Orthorhombic Pb2HgSeTe2 from first principles

Pb2HgSeTe2 was derived from Pb2SnSeTe2 (Imm2; itself made from PbTe by substitution) by replacing Sn by Hg.

Method
r2SCAN: meta-GGA DFT (our DFT code), gave the structure
HSE06: hybrid DFT (our DFT code), relaxed for itself
PBEsol: plane-wave DFT (our DFT code), relaxed for itself
PET-OMat-S: machine-learned potential, relaxed for itself

Computing times, on virtual CPUs of a shared AMD EPYC server
Method | k-points | One run
r2SCAN (our DFT code) | 9×9×9 | 3.6 min on 1 CPU
r2SCAN (VASP) | 9×9×9 | not given
PBEsol (our DFT code) | 9×9×9 | 2.4 min on 1 CPU
r2SCAN-L (VASP) | 9×9×9 | not given
r2SCAN+rVV10 (our DFT code) | 9×9×9 | 2.5 min on 1 CPU
HSE06 (our DFT code) | 9×9×9 | 2.3 min on 16 CPUs
PET-OMat-S | n/a | under 1 s on 1 CPU
One run is the wall time to compute the 6-atom cell from scratch, at fixed geometry with those k-points, plus any analysis of its bands, orbitals and charges, which differs between methods.

A machine-learned potential finds that this structure, once disturbed, distorts and gains at least 32 meV per atom. HSE06 tends to make a metal's bands too wide and its moments too large, so a GGA is often nearer to measurement. The density of states is a broadened average over interpolated bands, and can be 20% or more from the value at the Fermi level itself.

Structure
The crystal is orthorhombic (Imm2). Its primitive cell in extended XYZ format, in Å:
6
Lattice="-4.4764 0 0 0 6.2684 0 2.2382 -3.1342 -6.6171" pbc="T T T"
Se -2.238 3.134 -2.279
Hg 0 3.134 -4.338
Te -2.238 3.134 -6.41
Te 0 0 -4.413
Pb 0 3.134 -0.217
Pb -2.238 0 -2.194

Properties
Formation energy (eV/atom): r2SCAN gives −0.355, HSE06 gives −0.323, PBEsol gives −0.267, PET-OMat-S gives −0.283
Volume per atom (Å³): r2SCAN gives 30.95, HSE06 gives 30.76, PBEsol gives 29.59, PET-OMat-S gives 31.53
Density of states at E_F (states/eV per atom): r2SCAN gives 0.30, HSE06 gives 0.20, PBEsol gives 0.33

It has no band gap in r2SCAN. It has none in HSE06 either.

Stability
At 0 K, PET-OMat-S finds it unstable, with imaginary vibration at the zone centre (down to 27i cm⁻¹).